Crystal record: Rb2B2SeS5 (P21)

This crystal was modelled from RbBSe3 (P21/c) by replacing 83.3% of the Se by S in an ordered pattern.

r2SCAN: meta-GGA DFT (VASP), gave the structure
HSE06@PBE: hybrid DFT (GPAW), at the r2SCAN geometry
PBEsol: plane-wave DFT (GPAW), relaxed for itself

Computing times, on virtual CPUs of a shared server
Method | k-points | One run
r2SCAN (VASP) | 3×2×4 | not given
r2SCAN (GPAW) | 3×2×4 | 6.5 min on 8 CPUs
PBEsol (GPAW) | 3×2×4 | 4.8 min on 2 CPUs
MS2 (GPAW) | 3×2×4 | 7.7 min on 8 CPUs
HSE06@PBE (GPAW) | 2×1×2 | 98 s on 4 CPUs
One run is the wall time to compute the 20-atom cell from scratch, at fixed geometry with those k-points, plus any analysis of its bands, orbitals and charges, which differs between methods.

The formation energy's elemental references include the S8 molecule.

Monoclinic, P21 (No. 4), with a = 5.836 Å, b = 12.114 Å, c = 7.135 Å, β = 104.1°
B 2a (0.068, 0.7711, 0.299), 2a (0.429, 0.2314, 0.706)
S 2a (0.593, 0.8224, 0.071), 2a (0.422, 0.5963, 0.194), 2a (0.093, 0.4029, 0.803), 2a (0.622, 0.3019, 0.554), 2a (0.122, 0.1997, 0.550)
Se 2a (0.078, 0.6749, 0.053)
Rb 2a (0.945, 0.4220, 0.257), 2a (0.466, 0.0773, 0.267)

At 0 K, the machine-learned potential PET-MAD-S 1.6+D3(BJ) finds no imaginary vibration in a supercell of 80 atoms. Its r2SCAN energy of mixing from RbBSe3 and RbBS3 in the P21/c structure is −5 meV/atom.

Property | r2SCAN | HSE06@PBE | PBEsol
Band gap (eV) | 2.44 | 3.18 | 1.97
Formation energy (eV/atom) | −0.835 | n/a | −0.738
Volume per atom (Å³) | 24.46 | n/a | 23.43
Harmonic-mean electron mass (m_e) | 1.585 | n/a | 1.352
Harmonic-mean hole mass (m_e) | 1.47 | n/a | 1.28

In r2SCAN the gap is indirect; the valence edge is mainly S p and Se p; the conduction edge is mainly S p and Se p.